Relaxed structures: Pb2CdS2Se

In Pb2CdS2Se, every Cd atom was replaced by Be, Mg or Zn. Each began in the structure of Pb2CdS2Se, and the atoms and the lattice relaxed within its symmetry.

Pb2BeS2Se (P3m1), unstable to distortion according to a learned potential, relaxed in PBEsol (VASP):
{"group": "P3m1", "cell": {"a": 3.831, "c": 10.786}, "sites": [["Be", "1a", 0, 0, 0.032], ["Pb", "1b", "1/3", "2/3", 0.7], ["Pb", "1c", "2/3", "1/3", 0.3384], ["S", "1a", 0, 0, 0.4859], ["S", "1c", "2/3", "1/3", 0.8489], ["Se", "1b", "1/3", "2/3", 0.0948]]}

Pb2ZnS2Se (P3m1), unstable to distortion according to a learned potential, relaxed in PBEsol (VASP):
{"group": "P3m1", "cell": {"a": 4.003, "c": 9.962}, "sites": [["Pb", "1b", "1/3", "2/3", 0.6843], ["Pb", "1c", "2/3", "1/3", 0.3285], ["S", "1a", 0, 0, 0.5021], ["S", "1c", "2/3", "1/3", 0.862], ["Se", "1b", "1/3", "2/3", 0.1269], ["Zn", "1a", 0, 0, 0.9962]]}

Pb2MgS2Se (P3m1), held on the lattice of Pb2CdS2Se, relaxed in PBEsol (VASP):
{"group": "P3m1", "cell": {"a": 4.111, "c": 10.037}, "sites": [["Mg", "1a", 0, 0, 0.9891], ["Pb", "1b", "1/3", "2/3", 0.6759], ["Pb", "1c", "2/3", "1/3", 0.3286], ["S", "1a", 0, 0, 0.5058], ["S", "1c", "2/3", "1/3", 0.8603], ["Se", "1b", "1/3", "2/3", 0.1402]]}
